Relaxed structures: HfFeIrIn

In HfFeIrIn, every In atom was replaced by Al, Ga or Tl. Each began in the structure of HfFeIrIn, and the atoms and the lattice relaxed within its symmetry.

HfFeIrIn (F-43m), relaxed in LDA (VASP):
{"group": "F-43m", "cell": {"a": 6.258}, "sites": [["Fe", "4d", 0.25, 0.25, 0.75], ["Hf", "4a", 0, 0, 0], ["In", "4b", 0, 0, 0.5], ["Ir", "4c", 0.25, 0.25, 0.25]]}

HfFeIrIn (F-43m), relaxed in revTPSS (VASP):
{"group": "F-43m", "cell": {"a": 6.306}, "sites": [["Fe", "4c", 0.25, 0.25, 0.25], ["Hf", "4a", 0, 0, 0], ["In", "4b", 0, 0, 0.5], ["Ir", "4d", 0.25, 0.25, 0.75]]}

HfFeIrIn (F-43m), relaxed in TM (VASP):
{"group": "F-43m", "cell": {"a": 6.313}, "sites": [["Fe", "4c", 0.25, 0.25, 0.25], ["Hf", "4a", 0, 0, 0], ["In", "4b", 0, 0, 0.5], ["Ir", "4d", 0.25, 0.25, 0.75]]}

HfFeIrIn (F-43m), relaxed in HISS (our DFT code):
{"group": "F-43m", "cell": {"a": 6.331}, "sites": [["Fe", "4c", 0.25, 0.25, 0.25], ["Hf", "4a", 0, 0, 0], ["In", "4b", 0, 0, 0.5], ["Ir", "4d", 0.25, 0.25, 0.75]]}

HfFeIrAl (F-43m), relaxed in r2SCAN (our DFT code):
{"group": "F-43m", "cell": {"a": 6.146}, "sites": [["Al", "4b", 0, 0, 0.5], ["Fe", "4c", 0.25, 0.25, 0.25], ["Hf", "4a", 0, 0, 0], ["Ir", "4d", 0.25, 0.25, 0.75]]}

HfFeIrAl (F-43m), relaxed in LDA (VASP):
{"group": "F-43m", "cell": {"a": 6.074}, "sites": [["Al", "4b", 0, 0, 0.5], ["Fe", "4c", 0.25, 0.25, 0.25], ["Hf", "4a", 0, 0, 0], ["Ir", "4d", 0.25, 0.25, 0.75]]}

HfFeIrAl (F-43m), relaxed in revTPSS (VASP):
{"group": "F-43m", "cell": {"a": 6.116}, "sites": [["Al", "4b", 0, 0, 0.5], ["Fe", "4d", 0.25, 0.25, 0.75], ["Hf", "4a", 0, 0, 0], ["Ir", "4c", 0.25, 0.25, 0.25]]}

HfFeIrAl (F-43m), relaxed in TM (VASP):
{"group": "F-43m", "cell": {"a": 6.118}, "sites": [["Al", "4b", 0, 0, 0.5], ["Fe", "4d", 0.25, 0.25, 0.75], ["Hf", "4a", 0, 0, 0], ["Ir", "4c", 0.25, 0.25, 0.25]]}

HfFeIrAl (F-43m), relaxed in HISS (our DFT code):
{"group": "F-43m", "cell": {"a": 6.135}, "sites": [["Al", "4b", 0, 0, 0.5], ["Fe", "4d", 0.25, 0.25, 0.75], ["Hf", "4a", 0, 0, 0], ["Ir", "4c", 0.25, 0.25, 0.25]]}

HfFeIrGa (F-43m), relaxed in LDA (VASP):
{"group": "F-43m", "cell": {"a": 6.071}, "sites": [["Fe", "4c", 0.25, 0.25, 0.25], ["Ga", "4b", 0, 0, 0.5], ["Hf", "4a", 0, 0, 0], ["Ir", "4d", 0.25, 0.25, 0.75]]}

HfFeIrGa (F-43m), relaxed in revTPSS (VASP):
{"group": "F-43m", "cell": {"a": 6.113}, "sites": [["Fe", "4c", 0.25, 0.25, 0.25], ["Ga", "4b", 0, 0, 0.5], ["Hf", "4a", 0, 0, 0], ["Ir", "4d", 0.25, 0.25, 0.75]]}

HfFeIrGa (F-43m), relaxed in TM (VASP):
{"group": "F-43m", "cell": {"a": 6.126}, "sites": [["Fe", "4c", 0.25, 0.25, 0.25], ["Ga", "4b", 0, 0, 0.5], ["Hf", "4a", 0, 0, 0], ["Ir", "4d", 0.25, 0.25, 0.75]]}

HfFeIrGa (F-43m), relaxed in HISS (our DFT code):
{"group": "F-43m", "cell": {"a": 6.14}, "sites": [["Fe", "4d", 0.25, 0.25, 0.75], ["Ga", "4b", 0, 0, 0.5], ["Hf", "4a", 0, 0, 0], ["Ir", "4c", 0.25, 0.25, 0.25]]}

HfFeIrTl (F-43m), relaxed in PBEsol (our DFT code):
{"group": "F-43m", "cell": {"a": 6.359}, "sites": [["Fe", "4c", 0.25, 0.25, 0.25], ["Hf", "4a", 0, 0, 0], ["Ir", "4d", 0.25, 0.25, 0.75], ["Tl", "4b", 0, 0, 0.5]]}

HfFeIrTl (F-43m), relaxed in LDA (VASP):
{"group": "F-43m", "cell": {"a": 6.312}, "sites": [["Fe", "4c", 0.25, 0.25, 0.25], ["Hf", "4a", 0, 0, 0], ["Ir", "4d", 0.25, 0.25, 0.75], ["Tl", "4b", 0, 0, 0.5]]}

HfFeIrTl (F-43m), relaxed in revTPSS (VASP):
{"group": "F-43m", "cell": {"a": 6.359}, "sites": [["Fe", "4c", 0.25, 0.25, 0.25], ["Hf", "4a", 0, 0, 0], ["Ir", "4d", 0.25, 0.25, 0.75], ["Tl", "4b", 0, 0, 0.5]]}

HfFeIrTl (F-43m), relaxed in TM (VASP):
{"group": "F-43m", "cell": {"a": 6.365}, "sites": [["Fe", "4c", 0.25, 0.25, 0.25], ["Hf", "4a", 0, 0, 0], ["Ir", "4d", 0.25, 0.25, 0.75], ["Tl", "4b", 0, 0, 0.5]]}

HfFeIrTl (F-43m), relaxed in HSE06 (our DFT code):
{"group": "F-43m", "cell": {"a": 6.399}, "sites": [["Fe", "4c", 0.25, 0.25, 0.25], ["Hf", "4a", 0, 0, 0], ["Ir", "4d", 0.25, 0.25, 0.75], ["Tl", "4b", 0, 0, 0.5]]}

HfFeIrTl (F-43m), relaxed in HISS (our DFT code):
{"group": "F-43m", "cell": {"a": 6.385}, "sites": [["Fe", "4d", 0.25, 0.25, 0.75], ["Hf", "4a", 0, 0, 0], ["Ir", "4c", 0.25, 0.25, 0.25], ["Tl", "4b", 0, 0, 0.5]]}

HfFeIrAl (F-43m), held on the lattice of HfFeIrIn, spin-polarized, relaxed in r2SCAN (our DFT code):
{"group": "F-43m", "cell": {"a": 6.343}, "sites": [["Al", "4b", 0, 0, 0.5], ["Fe", "4c", 0.25, 0.25, 0.25], ["Hf", "4a", 0, 0, 0], ["Ir", "4d", 0.25, 0.25, 0.75]]}

HfFeIrAl (F-43m), held on the lattice of HfFeIrIn, spin-polarized, relaxed in PBEsol (our DFT code) (doubtful):
{"group": "F-43m", "cell": {"a": 6.306}, "sites": [["Al", "4b", 0, 0, 0.5], ["Fe", "4d", 0.25, 0.25, 0.75], ["Hf", "4a", 0, 0, 0], ["Ir", "4c", 0.25, 0.25, 0.25]]}

HfFeIrAl (F-43m), held on the lattice of HfFeIrIn, spin-polarized, relaxed in LDA (VASP) (doubtful):
{"group": "F-43m", "cell": {"a": 6.258}, "sites": [["Al", "4b", 0, 0, 0.5], ["Fe", "4c", 0.25, 0.25, 0.25], ["Hf", "4a", 0, 0, 0], ["Ir", "4d", 0.25, 0.25, 0.75]]}

HfFeIrAl (F-43m), held on the lattice of HfFeIrIn, spin-polarized, relaxed in revTPSS (VASP) (doubtful):
{"group": "F-43m", "cell": {"a": 6.306}, "sites": [["Al", "4b", 0, 0, 0.5], ["Fe", "4c", 0.25, 0.25, 0.25], ["Hf", "4a", 0, 0, 0], ["Ir", "4d", 0.25, 0.25, 0.75]]}
